Relaxed structures: VFePtPd

In VFePtPd, every V atom was replaced by Nb or Ta. Each began in the structure of VFePtPd, and the atoms and the lattice relaxed within its symmetry.

VFePtPd (I-4m2), spin-polarized, relaxed in LDA (VASP) (doubtful):
{"group": "I-4m2", "cell": {"a": 3.736, "c": 7.46}, "sites": [["Fe", "2d", 0, 0.5, 0.75], ["Pd", "2b", 0, 0, 0.5], ["Pt", "2c", 0, 0.5, 0.25], ["V", "2a", 0, 0, 0]]}

VFePtPd (I-4m2), spin-polarized, relaxed in mBEEF (VASP) (doubtful):
{"group": "I-4m2", "cell": {"a": 3.788, "c": 7.677}, "sites": [["Fe", "2d", 0, 0.5, 0.75], ["Pd", "2b", 0, 0, 0.5], ["Pt", "2c", 0, 0.5, 0.25], ["V", "2a", 0, 0, 0]]}

NbFePtPd (I-4m2), spin-polarized, relaxed in PBEsol (our DFT code):
{"group": "I-4m2", "cell": {"a": 3.852, "c": 7.75}, "sites": [["Fe", "2d", 0, 0.5, 0.75], ["Nb", "2a", 0, 0, 0], ["Pd", "2b", 0, 0, 0.5], ["Pt", "2c", 0, 0.5, 0.25]]}

NbFePtPd (I-4m2), spin-polarized, relaxed in mBEEF (VASP):
{"group": "I-4m2", "cell": {"a": 3.838, "c": 7.882}, "sites": [["Fe", "2d", 0, 0.5, 0.75], ["Nb", "2a", 0, 0, 0], ["Pd", "2b", 0, 0, 0.5], ["Pt", "2c", 0, 0.5, 0.25]]}

TaFePtPd (I-4m2), spin-polarized, relaxed in PBEsol (our DFT code):
{"group": "I-4m2", "cell": {"a": 3.849, "c": 7.743}, "sites": [["Fe", "2d", 0, 0.5, 0.75], ["Pd", "2b", 0, 0, 0.5], ["Pt", "2c", 0, 0.5, 0.25], ["Ta", "2a", 0, 0, 0]]}

TaFePtPd (I-4m2), spin-polarized, relaxed in LDA (VASP):
{"group": "I-4m2", "cell": {"a": 3.832, "c": 7.63}, "sites": [["Fe", "2d", 0, 0.5, 0.75], ["Pd", "2b", 0, 0, 0.5], ["Pt", "2c", 0, 0.5, 0.25], ["Ta", "2a", 0, 0, 0]]}

TaFePtPd (I-4m2), spin-polarized, relaxed in mBEEF (VASP):
{"group": "I-4m2", "cell": {"a": 3.824, "c": 7.862}, "sites": [["Fe", "2d", 0, 0.5, 0.75], ["Pd", "2b", 0, 0, 0.5], ["Pt", "2c", 0, 0.5, 0.25], ["Ta", "2a", 0, 0, 0]]}

NbFePtPd (I-4m2), held on the lattice of VFePtPd, spin-polarized, relaxed in r2SCAN (our DFT code):
{"group": "I-4m2", "cell": {"a": 3.81, "c": 7.752}, "sites": [["Fe", "2d", 0, 0.5, 0.75], ["Nb", "2a", 0, 0, 0], ["Pd", "2b", 0, 0, 0.5], ["Pt", "2c", 0, 0.5, 0.25]]}

NbFePtPd (I-4m2), held on the lattice of VFePtPd, spin-polarized, relaxed in PBEsol (our DFT code):
{"group": "I-4m2", "cell": {"a": 3.766, "c": 7.574}, "sites": [["Fe", "2d", 0, 0.5, 0.75], ["Nb", "2a", 0, 0, 0], ["Pd", "2b", 0, 0, 0.5], ["Pt", "2c", 0, 0.5, 0.25]]}

NbFePtPd (I-4m2), held on the lattice of VFePtPd, spin-polarized, relaxed in mBEEF (VASP):
{"group": "I-4m2", "cell": {"a": 3.788, "c": 7.677}, "sites": [["Fe", "2d", 0, 0.5, 0.75], ["Nb", "2a", 0, 0, 0], ["Pd", "2b", 0, 0, 0.5], ["Pt", "2c", 0, 0.5, 0.25]]}
